Relaxed structures: LaScZn2

In LaScZn2, one La atom in 8 was replaced by Ca, Y or Hf. All runs used one cell of 32 atoms, in which the atoms and the lattice relaxed.

LaScZn2 (P4/mmm), relaxed in r2SCAN+D3(BJ)-ATM:
{"group": "P4/mmm", "cell": {"a": 3.468, "c": 7.236}, "sites": [["La", "1a", 0, 0, 0], ["Sc", "1b", 0, 0, 0.5], ["Zn", "2h", 0.5, 0.5, 0.3002]]}

Ca substituting for La in LaScZn2 (P4/mmm), 1 in 8, relaxed in r2SCAN:
{"group": "I4/mmm", "cell": {"a": 9.878, "c": 14.451}, "sites": [["Ca", "2a", 0, 0, 0], ["La", "2b", 0, 0, 0.5], ["La", "4c", 0, 0.5, 0], ["La", "8h", 0.2488, 0.2488, 0.5], ["Sc", "4d", 0, 0.5, 0.25], ["Sc", "4e", 0, 0, 0.2447], ["Sc", "8f", 0.25, 0.25, 0.25], ["Zn", "16n", 0, 0.2469, 0.3489], ["Zn", "16n", 0, 0.2504, 0.1483]]}

Ca substituting for La in LaScZn2 (P4/mmm), 1 in 8, relaxed in PBEsol:
{"group": "I4/mmm", "cell": {"a": 9.723, "c": 14.343}, "sites": [["Ca", "2a", 0, 0, 0], ["La", "2b", 0, 0, 0.5], ["La", "4c", 0, 0.5, 0], ["La", "8h", 0.2477, 0.2477, 0.5], ["Sc", "4d", 0, 0.5, 0.25], ["Sc", "4e", 0, 0, 0.2448], ["Sc", "8f", 0.25, 0.25, 0.25], ["Zn", "16n", 0, 0.247, 0.3499], ["Zn", "16n", 0, 0.2506, 0.1469]]}

Ca substituting for La in LaScZn2 (P4/mmm), 1 in 8, relaxed in r2SCAN+D3(BJ)-ATM:
{"group": "I4/mmm", "cell": {"a": 9.814, "c": 14.397}, "sites": [["Ca", "2a", 0, 0, 0], ["La", "2b", 0, 0, 0.5], ["La", "4c", 0, 0.5, 0], ["La", "8h", 0.2486, 0.2486, 0.5], ["Sc", "4d", 0, 0.5, 0.25], ["Sc", "4e", 0, 0, 0.2447], ["Sc", "8f", 0.25, 0.25, 0.25], ["Zn", "16n", 0, 0.2469, 0.3491], ["Zn", "16n", 0, 0.2502, 0.1479]]}

Y substituting for La in LaScZn2 (P4/mmm), 1 in 8, relaxed in r2SCAN:
{"group": "I4/mmm", "cell": {"a": 9.862, "c": 14.422}, "sites": [["La", "2b", 0, 0, 0.5], ["La", "4c", 0, 0.5, 0], ["La", "8h", 0.2473, 0.2473, 0.5], ["Sc", "4d", 0, 0.5, 0.25], ["Sc", "4e", 0, 0, 0.2469], ["Sc", "8f", 0.25, 0.25, 0.25], ["Y", "2a", 0, 0, 0], ["Zn", "16n", 0, 0.2466, 0.147], ["Zn", "16n", 0, 0.248, 0.3487]]}

Y substituting for La in LaScZn2 (P4/mmm), 1 in 8, relaxed in PBEsol:
{"group": "I4/mmm", "cell": {"a": 9.708, "c": 14.31}, "sites": [["La", "2b", 0, 0, 0.5], ["La", "4c", 0, 0.5, 0], ["La", "8h", 0.2466, 0.2466, 0.5], ["Sc", "4d", 0, 0.5, 0.25], ["Sc", "4e", 0, 0, 0.2471], ["Sc", "8f", 0.25, 0.25, 0.25], ["Y", "2a", 0, 0, 0], ["Zn", "16n", 0, 0.2468, 0.1456], ["Zn", "16n", 0, 0.2482, 0.3499]]}

Y substituting for La in LaScZn2 (P4/mmm), 1 in 8, relaxed in r2SCAN+D3(BJ)-ATM:
{"group": "I4/mmm", "cell": {"a": 9.8, "c": 14.368}, "sites": [["La", "2b", 0, 0, 0.5], ["La", "4c", 0, 0.5, 0], ["La", "8h", 0.2469, 0.2469, 0.5], ["Sc", "4d", 0, 0.5, 0.25], ["Sc", "4e", 0, 0, 0.2471], ["Sc", "8f", 0.25, 0.25, 0.25], ["Y", "2a", 0, 0, 0], ["Zn", "16n", 0, 0.2464, 0.1466], ["Zn", "16n", 0, 0.248, 0.3489]]}

Hf substituting for La in LaScZn2 (P4/mmm), 1 in 8, relaxed in r2SCAN:
{"group": "I4/mmm", "cell": {"a": 9.805, "c": 14.357}, "sites": [["Hf", "2a", 0, 0, 0], ["La", "2b", 0, 0, 0.5], ["La", "4c", 0, 0.5, 0], ["La", "8h", 0.2499, 0.2499, 0.5], ["Sc", "4d", 0, 0.5, 0.25], ["Sc", "4e", 0, 0, 0.2479], ["Sc", "8f", 0.25, 0.25, 0.25], ["Zn", "16n", 0, 0.2368, 0.143], ["Zn", "16n", 0, 0.2468, 0.3493]]}

Hf substituting for La in LaScZn2 (P4/mmm), 1 in 8, relaxed in PBEsol:
{"group": "I4/mmm", "cell": {"a": 9.647, "c": 14.272}, "sites": [["Hf", "2a", 0, 0, 0], ["La", "2b", 0, 0, 0.5], ["La", "4c", 0, 0.5, 0], ["La", "8h", 0.2496, 0.2496, 0.5], ["Sc", "4d", 0, 0.5, 0.25], ["Sc", "4e", 0, 0, 0.2482], ["Sc", "8f", 0.25, 0.25, 0.25], ["Zn", "16n", 0, 0.2381, 0.142], ["Zn", "16n", 0, 0.2474, 0.3508]]}

Hf substituting for La in LaScZn2 (P4/mmm), 1 in 8, relaxed in r2SCAN+D3(BJ)-ATM:
{"group": "I4/mmm", "cell": {"a": 9.743, "c": 14.304}, "sites": [["Hf", "2a", 0, 0, 0], ["La", "2b", 0, 0, 0.5], ["La", "4c", 0, 0.5, 0], ["La", "8h", 0.249, 0.249, 0.5], ["Sc", "4d", 0, 0.5, 0.25], ["Sc", "4e", 0, 0, 0.2482], ["Sc", "8f", 0.25, 0.25, 0.25], ["Zn", "16n", 0, 0.2367, 0.1426], ["Zn", "16n", 0, 0.247, 0.3495]]}
